Relaxed structures: In2Ga2P3As

In In2Ga2P3As, one Ga atom in 8 (site 2 of 2) was replaced by Si or Ge. All runs used one cell of 32 atoms, in which the atoms and the lattice relaxed.

Si substituting for Ga (site 2 of 2) in In2Ga2P3As (R3m), 1 in 8, relaxed in r2SCAN (VASP):
{"group": "R3m", "cell": {"a": 8.121, "c": 39.665}, "sites": [["As", "3a", 0, 0, 0.938], ["As", "9b", 0.0001, 0.5001, 0.9385], ["Ga", "3a", 0, 0, 0.497], ["Ga", "9b", 0.0035, 0.5017, 0.4969], ["Ga", "9b", 0.1682, 0.3364, 0.0863], ["In", "3a", 0, 0, 0.0037], ["In", "3a", 0, 0, 0.2448], ["In", "9b", 0.0008, 0.5004, 0.2454], ["In", "9b", 0.0011, 0.5005, 0.0046], ["P", "3a", 0, 0, 0.1798], ["P", "3a", 0, 0, 0.4374], ["P", "3a", 0, 0, 0.6962], ["P", "9b", 0.0004, 0.5002, 0.1813], ["P", "9b", 0.0011, 0.5005, 0.6937], ["P", "9b", 0.0098, 0.5049, 0.4367], ["Si", "3a", 0, 0, 0.7534]]}

Si substituting for Ga (site 2 of 2) in In2Ga2P3As (R3m), 1 in 8, relaxed in PBEsol (VASP):
{"group": "R3m", "cell": {"a": 8.094, "c": 39.54}, "sites": [["As", "3a", 0, 0, 0.4379], ["As", "9b", 0.0003, 0.5002, 0.4385], ["Ga", "3a", 0, 0, 0.9971], ["Ga", "9b", 0.0034, 0.5017, 0.997], ["Ga", "9b", 0.1683, 0.3366, 0.5863], ["In", "3a", 0, 0, 0.5036], ["In", "3a", 0, 0, 0.7446], ["In", "9b", 0.001, 0.5005, 0.7453], ["In", "9b", 0.0011, 0.5005, 0.5046], ["P", "3a", 0, 0, 0.196], ["P", "3a", 0, 0, 0.6797], ["P", "3a", 0, 0, 0.9375], ["P", "9b", 0.0005, 0.5002, 0.6812], ["P", "9b", 0.0012, 0.5006, 0.1938], ["P", "9b", 0.0091, 0.5046, 0.9367], ["Si", "3a", 0, 0, 0.2534]]}

Ge substituting for Ga (site 2 of 2) in In2Ga2P3As (R3m), 1 in 8, relaxed in r2SCAN (VASP):
{"group": "R3m", "cell": {"a": 8.142, "c": 39.743}, "sites": [["As", "3a", 0, 0, 0.9378], ["As", "9b", 0.1671, 0.3342, 0.2716], ["Ga", "3a", 0, 0, 0.4969], ["Ga", "9b", 0.0001, 0.5, 0.4972], ["Ga", "9b", 0.1671, 0.3343, 0.086], ["Ge", "3a", 0, 0, 0.7542], ["In", "3a", 0, 0, 0.0036], ["In", "3a", 0, 0, 0.2457], ["In", "9b", 0.0003, 0.5002, 0.2453], ["In", "9b", 0.0008, 0.5004, 0.0042], ["P", "3a", 0, 0, 0.1813], ["P", "3a", 0, 0, 0.4373], ["P", "3a", 0, 0, 0.6946], ["P", "9b", 0.0001, 0.5001, 0.1811], ["P", "9b", 0.0008, 0.5004, 0.6935], ["P", "9b", 0.1694, 0.3387, 0.7707]]}

Ge substituting for Ga (site 2 of 2) in In2Ga2P3As (R3m), 1 in 8, relaxed in PBEsol (VASP):
{"group": "R3m", "cell": {"a": 8.113, "c": 39.641}, "sites": [["As", "3a", 0, 0, 0.9378], ["As", "9b", 0.1671, 0.3342, 0.2716], ["Ga", "3a", 0, 0, 0.497], ["Ga", "9b", 0.0003, 0.5002, 0.4974], ["Ga", "9b", 0.1674, 0.3348, 0.0861], ["Ge", "3a", 0, 0, 0.754], ["In", "3a", 0, 0, 0.0036], ["In", "3a", 0, 0, 0.2455], ["In", "9b", 0.0004, 0.5002, 0.2451], ["In", "9b", 0.0012, 0.5006, 0.0042], ["P", "3a", 0, 0, 0.1811], ["P", "3a", 0, 0, 0.4373], ["P", "3a", 0, 0, 0.6944], ["P", "9b", 0.0003, 0.5001, 0.1811], ["P", "9b", 0.0011, 0.5006, 0.6935], ["P", "9b", 0.1692, 0.3383, 0.7708]]}
